Relaxed structures: AgCu3Al3

Films of AgCu3Al3 with (11-20) faces were cut to different thicknesses. Each has the bulk's composition, and bare surfaces. The in-plane lattice was held at the bulk's, and all atoms relaxed.

AgCu3Al3 (R3m), relaxed in PBEsol:
{"group": "R3m", "cell": {"a": 2.745, "c": 45.441}, "sites": [["Ag", "3a", 0, 0, 0.1483], ["Al", "3a", 0, 0, 0.4307], ["Al", "3a", 0, 0, 0.7115], ["Al", "3a", 0, 0, 0.9925], ["Cu", "3a", 0, 0, 0.2817], ["Cu", "3a", 0, 0, 0.572], ["Cu", "3a", 0, 0, 0.8633]]}

The (11-20) surface of AgCu3Al3 (R3m), 4.1 Å film, relaxed in r2SCAN (doubtful: the cells may differ in a second way, such as a distortion that only some of them made, so their differences needn't come from the stated change):
21
Lattice="15.2574 0.0045 0 -0.4975 4.7391 0 0 0 15.747" pbc="T T F"
Al 4.373 0.202 6.416
Al 1.954 1.241 6.415
Al 14.774 2.213 6.433
Ag 6.314 3.901 6.402
Cu 8.813 1.045 6.71
Cu 12.627 3.372 6.693
Cu 10.457 4.61 6.729
Cu 12.907 1.042 7.874
Ag 6.472 1.514 7.874
Cu 10.7 2.241 7.874
Al 4.133 2.592 7.874
Cu 8.535 3.424 7.874
Al 1.709 3.603 7.874
Al 14.537 4.601 7.874
Cu 8.813 1.045 9.037
Cu 10.457 4.61 9.018
Cu 12.627 3.372 9.054
Al 4.373 0.202 9.331
Al 1.954 1.241 9.332
Al 14.774 2.213 9.314
Ag 6.314 3.901 9.345

The (11-20) surface of AgCu3Al3 (R3m), 4.1 Å film, relaxed in PBEsol (doubtful: the cells may differ in a second way, such as a distortion that only some of them made, so their differences needn't come from the stated change):
21
Lattice="15.2261 0.005 0 -0.4963 4.7281 0 0 0 15.747" pbc="T T F"
Al 4.398 0.235 6.403
Al 1.958 1.247 6.409
Al 14.724 2.193 6.42
Ag 6.304 3.891 6.429
Cu 8.786 1.033 6.712
Cu 12.586 3.358 6.695
Cu 10.427 4.589 6.729
Cu 12.867 1.029 7.874
Ag 6.465 1.512 7.874
Cu 10.668 2.226 7.874
Al 4.159 2.623 7.874
Cu 8.513 3.407 7.874
Al 1.716 3.603 7.874
Al 14.498 4.578 7.874
Cu 8.786 1.033 9.035
Cu 10.427 4.589 9.018
Cu 12.586 3.358 9.052
Al 4.398 0.235 9.344
Al 1.958 1.247 9.338
Al 14.724 2.193 9.327
Ag 6.304 3.891 9.318

The (11-20) surface of AgCu3Al3 (R3m), 5.5 Å film, relaxed in r2SCAN (doubtful: the cells may differ in a second way, such as a distortion that only some of them made, so their differences needn't come from the stated change):
28
Lattice="15.2574 0.0045 0 -0.4975 4.7391 0 0 0 17.1206" pbc="T T F"
Al 4.372 0.173 6.433
Ag 6.285 3.807 6.392
Al 1.957 1.278 6.463
Al 14.787 2.345 6.462
Cu 8.814 0.915 6.878
Cu 12.654 3.478 6.925
Cu 10.467 4.562 6.949
Cu 12.927 1.143 7.689
Ag 6.453 1.415 7.744
Cu 10.707 2.205 7.796
Al 4.113 2.543 7.773
Cu 8.498 3.32 7.824
Al 1.724 3.657 7.778
Al 14.571 4.738 7.802
Al 4.362 0.174 9.348
Cu 8.747 0.95 9.296
Al 1.972 1.288 9.342
Al 14.819 2.368 9.319
Cu 10.458 4.575 9.325
Cu 12.678 3.513 9.432
Ag 6.205 3.785 9.377
Cu 12.903 1.108 10.195
Cu 10.715 2.193 10.171
Cu 8.565 3.284 10.243
Ag 6.534 1.438 10.728
Al 4.123 2.542 10.687
Al 1.708 3.648 10.658
Al 14.538 4.714 10.658

The (11-20) surface of AgCu3Al3 (R3m), 5.5 Å film, relaxed in PBEsol (doubtful: the cells may differ in a second way, such as a distortion that only some of them made, so their differences needn't come from the stated change):
28
Lattice="15.2261 0.005 0 -0.4963 4.7281 0 0 0 17.1206" pbc="T T F"
Al 1.977 1.08 6.426
Ag 6.32 3.181 6.428
Al 3.915 4.525 6.401
Al 14.741 2.337 6.457
Cu 10.886 0.228 6.873
Cu 8.75 1.568 6.857
Cu 12.592 3.628 6.859
Al 15.026 0.008 7.823
Ag 6.495 0.805 7.75
Cu 12.876 1.285 7.757
Al 4.179 2.162 7.79
Al 1.743 3.447 7.806
Cu 8.426 3.905 7.849
Cu 10.657 2.614 7.872
Cu 10.905 0.25 9.249
Al 1.991 1.083 9.314
Cu 8.675 1.541 9.272
Al 14.778 2.372 9.297
Al 3.93 4.526 9.33
Ag 6.247 3.169 9.37
Cu 12.627 3.649 9.364
Cu 10.638 2.592 10.248
Cu 12.84 1.264 10.262
Cu 8.502 3.932 10.264
Ag 6.569 0.817 10.692
Al 4.163 2.161 10.719
Al 1.729 3.444 10.694
Al 14.493 4.701 10.664

The (11-20) surface of AgCu3Al3 (R3m), 6.9 Å film, relaxed in r2SCAN:
35
Lattice="15.2574 0.0045 0 -0.4975 4.7391 0 0 0 18.4941" pbc="T T F"
Ag 6.398 3.181 6.359
Al 3.913 4.452 6.409
Al 1.966 1.051 6.477
Al 14.741 2.361 6.47
Cu 12.595 3.612 6.81
Cu 10.925 0.258 6.883
Cu 8.808 1.637 6.852
Ag 6.537 0.787 7.735
Al 4.173 2.11 7.781
Al 1.723 3.413 7.83
Al 14.548 4.735 7.823
Cu 12.884 1.303 7.915
Cu 8.485 3.977 7.941
Cu 10.669 2.664 7.988
Cu 10.906 0.315 9.247
Al 1.99 1.053 9.247
Cu 8.696 1.612 9.247
Al 14.783 2.386 9.247
Ag 6.319 3.162 9.247
Cu 12.608 3.698 9.247
Al 3.913 4.456 9.247
Cu 10.669 2.664 10.507
Cu 12.884 1.303 10.579
Cu 8.485 3.977 10.553
Al 4.173 2.11 10.713
Al 1.723 3.413 10.664
Al 14.548 4.735 10.671
Ag 6.537 0.787 10.759
Cu 10.925 0.258 11.611
Cu 8.808 1.637 11.642
Cu 12.595 3.612 11.684
Al 1.966 1.051 12.017
Al 14.741 2.361 12.024
Ag 6.398 3.181 12.135
Al 3.913 4.452 12.085

The (11-20) surface of AgCu3Al3 (R3m), 6.9 Å film, relaxed in PBEsol:
35
Lattice="15.2261 0.005 0 -0.4963 4.7281 0 0 0 18.4941" pbc="T T F"
Al 1.974 1.042 6.443
Al 14.675 2.365 6.449
Ag 6.409 3.147 6.393
Al 3.956 4.421 6.378
Cu 12.538 3.622 6.818
Cu 10.883 0.277 6.885
Cu 8.775 1.65 6.853
Al 14.993 0.007 7.808
Ag 6.542 0.758 7.753
Al 4.215 2.091 7.754
Al 1.732 3.397 7.805
Cu 12.834 1.312 7.921
Cu 8.457 3.982 7.948
Cu 10.629 2.672 7.993
Cu 10.871 0.321 9.247
Al 2.004 1.044 9.247
Cu 8.675 1.616 9.247
Al 14.731 2.39 9.247
Ag 6.316 3.127 9.247
Cu 12.565 3.701 9.247
Al 3.946 4.427 9.247
Cu 10.629 2.672 10.501
Cu 8.457 3.982 10.546
Cu 12.834 1.312 10.573
Al 14.993 0.007 10.686
Ag 6.542 0.758 10.741
Al 4.215 2.091 10.74
Al 1.732 3.397 10.689
Cu 10.883 0.277 11.609
Cu 8.775 1.65 11.641
Cu 12.538 3.622 11.676
Al 14.675 2.365 12.045
Al 1.974 1.042 12.052
Ag 6.409 3.147 12.101
Al 3.956 4.421 12.116
